Relaxed structures: TiPb2S6

The amount of N in TiPb2S6 was varied, by putting it in place of one S atom (site 1 of 3) in cells of 36 and 9 atoms. In each cell the atoms and the lattice relaxed.

N substituting for S (site 1 of 3) in TiPb2S6 (P-3m1), 4.17% N, spin-polarized, relaxed in PBE+D3(BJ) (VASP):
{"group": "P3m1", "cell": {"a": 7.368, "c": 16.425}, "sites": [["N", "1a", 0, 0, 0.9009], ["Pb", "1c", "2/3", "1/3", 0.1496], ["Pb", "1c", "2/3", "1/3", 0.8254], ["Pb", "3d", 0.1623, 0.3245, 0.843], ["Pb", "3d", 0.1668, 0.3336, 0.168], ["S", "1a", 0, 0, 0.2652], ["S", "1a", 0, 0, 0.577], ["S", "1b", "1/3", "2/3", 0.069], ["S", "1b", "1/3", "2/3", 0.4213], ["S", "1b", "1/3", "2/3", 0.7489], ["S", "3d", 0.0021, 0.5011, 0.5806], ["S", "3d", 0.3135, 0.1567, 0.0645], ["S", "3d", 0.3263, 0.1631, 0.7383], ["S", "3d", 0.3342, 0.1671, 0.4243], ["S", "3d", 0.5067, 0.0133, 0.9345], ["S", "3d", 0.5074, 0.0148, 0.2587], ["Ti", "1c", "2/3", "1/3", 0.4909], ["Ti", "3d", 0.172, 0.3439, 0.5054]]}

N substituting for S (site 1 of 3) in TiPb2S6 (P-3m1), 16.7% N, spin-polarized, relaxed in PBE+D3(BJ) (VASP):
9
Lattice="-3.6279 0 0 1.8139 -3.1418 0 0 0 15.7464" pbc="T T T"
S 0 -2.095 0.72
Pb 0 0 2.369
S -1.814 -1.047 3.984
S 0 -2.095 6.636
Ti 0 0 7.95
S -1.814 -1.047 9.258
S 0 -2.095 11.854
Pb 0 0 13.556
N -1.814 -1.047 14.532
